Relaxed structures: GaAl2NP2

Biaxial strain was applied to GaAl2NP2 in the (0001) plane. Positive strain is tensile. Indices refer to the conventional cell of the ordered crystal (P3m1). The atoms and the rest of the lattice relaxed, so that the only stress is the imposed one.

GaAl2NP2 (P3m1), relaxed in HSE06 (VASP):
{"group": "P3m1", "cell": {"a": 3.599, "c": 9.004}, "sites": [["Al", "1b", "1/3", "2/3", 0.9711], ["Al", "1c", "2/3", "1/3", 0.3345], ["Ga", "1a", 0, 0, 0.6993], ["N", "1a", 0, 0, 0.9178], ["P", "1b", "1/3", "2/3", 0.2318], ["P", "1c", "2/3", "1/3", 0.5955]]}

GaAl2NP2 (P3m1), -1% biaxial strain in the (0001) plane, relaxed in PBEsol (VASP):
{"group": "P3m1", "cell": {"a": 3.564, "c": 9.064}, "sites": [["Al", "1b", "1/3", "2/3", 0.9701], ["Al", "1c", "2/3", "1/3", 0.3358], ["Ga", "1a", 0, 0, 0.7007], ["N", "1a", 0, 0, 0.9181], ["P", "1b", "1/3", "2/3", 0.2299], ["P", "1c", "2/3", "1/3", 0.5954]]}

GaAl2NP2 (P3m1), -1% biaxial strain in the (0001) plane, relaxed in r2SCAN (VASP):
{"group": "P3m1", "cell": {"a": 3.57, "c": 9.049}, "sites": [["Al", "1b", "1/3", "2/3", 0.9712], ["Al", "1c", "2/3", "1/3", 0.3351], ["Ga", "1a", 0, 0, 0.6996], ["N", "1a", 0, 0, 0.9181], ["P", "1b", "1/3", "2/3", 0.231], ["P", "1c", "2/3", "1/3", 0.595]]}

GaAl2NP2 (P3m1), -0.5% biaxial strain in the (0001) plane, relaxed in PBEsol (VASP):
{"group": "P3m1", "cell": {"a": 3.582, "c": 9.04}, "sites": [["Al", "1b", "1/3", "2/3", 0.9701], ["Al", "1c", "2/3", "1/3", 0.3354], ["Ga", "1a", 0, 0, 0.7001], ["N", "1a", 0, 0, 0.9181], ["P", "1b", "1/3", "2/3", 0.2305], ["P", "1c", "2/3", "1/3", 0.5958]]}

GaAl2NP2 (P3m1), -0.5% biaxial strain in the (0001) plane, relaxed in r2SCAN (VASP):
{"group": "P3m1", "cell": {"a": 3.588, "c": 9.029}, "sites": [["Al", "1b", "1/3", "2/3", 0.9712], ["Al", "1c", "2/3", "1/3", 0.3347], ["Ga", "1a", 0, 0, 0.6991], ["N", "1a", 0, 0, 0.9181], ["P", "1b", "1/3", "2/3", 0.2315], ["P", "1c", "2/3", "1/3", 0.5954]]}

GaAl2NP2 (P3m1), +0.5% biaxial strain in the (0001) plane, relaxed in PBEsol (VASP):
{"group": "P3m1", "cell": {"a": 3.618, "c": 8.994}, "sites": [["Al", "1b", "1/3", "2/3", 0.97], ["Al", "1c", "2/3", "1/3", 0.3345], ["Ga", "1a", 0, 0, 0.6991], ["N", "1a", 0, 0, 0.9182], ["P", "1b", "1/3", "2/3", 0.2317], ["P", "1c", "2/3", "1/3", 0.5965]]}

GaAl2NP2 (P3m1), +0.5% biaxial strain in the (0001) plane, relaxed in r2SCAN (VASP):
{"group": "P3m1", "cell": {"a": 3.625, "c": 8.987}, "sites": [["Al", "1b", "1/3", "2/3", 0.9711], ["Al", "1c", "2/3", "1/3", 0.3339], ["Ga", "1a", 0, 0, 0.6982], ["N", "1a", 0, 0, 0.9181], ["P", "1b", "1/3", "2/3", 0.2327], ["P", "1c", "2/3", "1/3", 0.596]]}

GaAl2NP2 (P3m1), +1% biaxial strain in the (0001) plane, relaxed in PBEsol (VASP):
{"group": "P3m1", "cell": {"a": 3.636, "c": 8.972}, "sites": [["Al", "1b", "1/3", "2/3", 0.9699], ["Al", "1c", "2/3", "1/3", 0.3341], ["Ga", "1a", 0, 0, 0.6986], ["N", "1a", 0, 0, 0.9183], ["P", "1b", "1/3", "2/3", 0.2323], ["P", "1c", "2/3", "1/3", 0.5968]]}

GaAl2NP2 (P3m1), +1% biaxial strain in the (0001) plane, relaxed in r2SCAN (VASP):
{"group": "P3m1", "cell": {"a": 3.643, "c": 8.967}, "sites": [["Al", "1b", "1/3", "2/3", 0.971], ["Al", "1c", "2/3", "1/3", 0.3335], ["Ga", "1a", 0, 0, 0.6978], ["N", "1a", 0, 0, 0.9182], ["P", "1b", "1/3", "2/3", 0.2332], ["P", "1c", "2/3", "1/3", 0.5963]]}

GaAl2NP2 (P3m1), +1% biaxial strain in the (0001) plane, other dimensions held, relaxed in HSE06 (VASP):
{"group": "P3m1", "cell": {"a": 3.636, "c": 9.005}, "sites": [["Al", "1b", "1/3", "2/3", 0.9711], ["Al", "1c", "2/3", "1/3", 0.3339], ["Ga", "1a", 0, 0, 0.6986], ["N", "1a", 0, 0, 0.9175], ["P", "1b", "1/3", "2/3", 0.2328], ["P", "1c", "2/3", "1/3", 0.596]]}

GaAl2NP2 (P3m1), +1% biaxial strain in the (0001) plane, other dimensions held, relaxed in PBEsol (VASP):
{"group": "P3m1", "cell": {"a": 3.636, "c": 9.016}, "sites": [["Al", "1b", "1/3", "2/3", 0.9701], ["Al", "1c", "2/3", "1/3", 0.3344], ["Ga", "1a", 0, 0, 0.6988], ["N", "1a", 0, 0, 0.9179], ["P", "1b", "1/3", "2/3", 0.2322], ["P", "1c", "2/3", "1/3", 0.5967]]}

GaAl2NP2 (P3m1), +1% biaxial strain in the (0001) plane, other dimensions held, relaxed in r2SCAN (VASP):
{"group": "P3m1", "cell": {"a": 3.643, "c": 9.008}, "sites": [["Al", "1b", "1/3", "2/3", 0.9712], ["Al", "1c", "2/3", "1/3", 0.3337], ["Ga", "1a", 0, 0, 0.698], ["N", "1a", 0, 0, 0.9178], ["P", "1b", "1/3", "2/3", 0.2331], ["P", "1c", "2/3", "1/3", 0.5962]]}
